V3Te (I-42m)

V3Te was modelled from V3S (I-42m) by replacing S by Te.

How was it computed?
The geometry is from r2SCAN (our DFT code, 500 eV cutoff) under symmetry constraints. Single-point runs followed with the hybrid HSE06 (our DFT code). Values from PBEsol (our DFT code) follow a separate relaxation.

Computing times, on virtual CPUs of a shared AMD EPYC server
Method | k-points | One run
r2SCAN (our DFT code) | 7×7×7 | 3.4 min on 1 CPU
r2SCAN (VASP) | 7×7×7 | not given
PBEsol (our DFT code) | 7×7×7 | 2.1 min on 1 CPU
TM (VASP) | 7×7×7 | not given
r2SCAN+D3(BJ)-ATM (our DFT code) | 7×7×7 | 2.1 min on 1 CPU
HSE06 (our DFT code) | 7×7×7 | 1.9 min on 16 CPUs
One run is the wall time to compute the 16-atom cell from scratch, at fixed geometry with those k-points, plus any analysis of its bands, orbitals and charges, which differs between methods.

HSE06 tends to make a metal's bands too wide and its moments too large, so a GGA is often nearer to measurement. The density of states is a broadened average over interpolated bands, and can be 20% or more from the value at the Fermi level itself.

Where are the atoms?
The crystal is tetragonal (I-42m). Its primitive cell in fractional coordinates:
a, b, c = 7.411, 7.411, 7.411 Å; α, β, γ = 96.97°, 96.97°, 139.22°
Te 0.7847 0.5 0.2847
Te 0.5 0.2153 0.7153
Te 0.2153 0.5 0.7153
Te 0.5 0.7847 0.2847
V 0.3405 0 0.3405
V 0 0.6595 0.6595
V 0.6595 0 0.6595
V 0 0.3405 0.3405
V 0.8741 0.8741 0.1614
V 0.2874 0.1259 0
V 0.7126 0.7126 0.8386
V 0.1259 0.2874 0
V 0.3978 0.3978 0.4165
V 0.0186 0.6022 0
V 0.9814 0.9814 0.5835
V 0.6022 0.0186 0

What does the calculation predict?
Method | Formation energy (eV/atom) | Volume per atom (Å³) | Density of states within 0.4 eV of E_F (states/eV per atom) | Highest phonon at Γ (cm⁻¹)
r2SCAN | 0.030 | 15.58 | 0.93 | n/a
HSE06 | n/a | n/a | 0.58 | n/a
PBEsol | 0.016 | 15.20 | 1.04 | 328

It has no band gap in r2SCAN, and the states at the Fermi level are mainly V d. It has none in HSE06 either.

What is known of its stability?
At 0 K, PBEsol finds it unstable, with imaginary vibration at the zone centre (down to 66i cm⁻¹). In r2SCAN it is unstable against its elements.